Monoclinic YSc2In3Te6 from first principles

The starting structure is a calculated one from the Alexandria database (agm004629032).

r2SCAN: meta-GGA DFT (our DFT code), gave the structure
PBEsol: plane-wave DFT (our DFT code), relaxed for itself
SevenNet-0: machine-learned potential, relaxed for itself
r2SCAN+rVV10: meta-GGA DFT (our DFT code), relaxed for itself

Computing times, on virtual CPUs of a shared AMD EPYC server
Method | k-points | One run
r2SCAN (our DFT code) | 4×4×3 | 73 s on 1 CPU
r2SCAN (GPAW) | 4×4×3 | not given
PBEsol (our DFT code) | 4×4×3 | 32 s on 1 CPU
r2SCAN+rVV10 (our DFT code) | 4×4×3 | 40 s on 1 CPU
TASK (VASP) | 4×4×3 | not given
Hartree-Fock (VASP) | 2×2×2 | not given
HSE06 (VASP) | 2×2×2 | not given
SevenNet-0 | n/a | under 1 s on 1 CPU
One run is the wall time to compute the 12-atom cell from scratch, at fixed geometry with those k-points, plus any analysis of its bands, orbitals and charges, which differs between methods.

data_YSc2In3Te6
_symmetry_space_group_name_H-M 'C2/m'
_symmetry_Int_Tables_number 12
_cell_length_a 7.443
_cell_length_b 12.877
_cell_length_c 8.379
_cell_angle_alpha 90
_cell_angle_beta 107.2
_cell_angle_gamma 90
loop_
_atom_site_label
_atom_site_fract_x
_atom_site_fract_y
_atom_site_fract_z
Sc1 0 0.3329 0
Y1 0 0 0
In1 0 0.5 0.5
In2 0 0.1625 0.5
Te1 0.7243 0 0.2092
Te2 0.2438 0.1726 0.2137

Y has 6 Te at 3.07 to 3.08 Å; Sc has 6 Te at 2.96 to 2.98 Å; In has 6 Te at 3.34 to 3.41 Å.

At 0 K, r2SCAN finds no imaginary vibration at the zone centre.

Property | r2SCAN | PBEsol | SevenNet-0 | r2SCAN+rVV10
Formation energy (eV/atom) | −1.055 | −0.874 | −0.920 | −1.045
Volume per atom (Å³) | 31.97 | 29.99 | 32.65 | 31.21
Bulk modulus (GPa) | n/a | 36 | 29 | n/a
Shear modulus (GPa) | n/a | 24 | 13 | n/a
Debye temperature from elasticity (K) | n/a | 211 | 161 | n/a
Highest TO phonon at Γ (cm⁻¹) | 219 | 225 | 178 | n/a

It has no band gap in r2SCAN. Hartree-Fock typically makes a semiconductor's gap 5.9 eV too wide. Hartree-Fock in the program VASP disagrees on the band gap, giving 4.60 eV.